Relaxed structures: Mo3Fe3SnGe

In Mo3Fe3SnGe, every Sn atom was replaced by Al or Ga. Each began in the structure of Mo3Fe3SnGe, and the atoms and the lattice relaxed within its symmetry.

Mo3Fe3GaGe (Pm), held on the lattice of Mo3Fe3SnGe, spin-polarized, relaxed in PBE (GPAW):
{"group": "Pm", "cell": {"a": 5.495, "b": 4.479, "c": 5.531, "beta": 119.62}, "sites": [["Fe", "1a", 0.1553, 0, 0.3056], ["Fe", "1a", 0.6805, 0, 0.8525], ["Fe", "1b", 0.3246, 0.5, 0.1774], ["Ga", "1a", 0.6549, 0, 0.3309], ["Ge", "1b", 0.34, 0.5, 0.6643], ["Mo", "1a", 0.1574, 0, 0.8354], ["Mo", "1b", 0.8428, 0.5, 0.1597], ["Mo", "1b", 0.8445, 0.5, 0.6743]]}
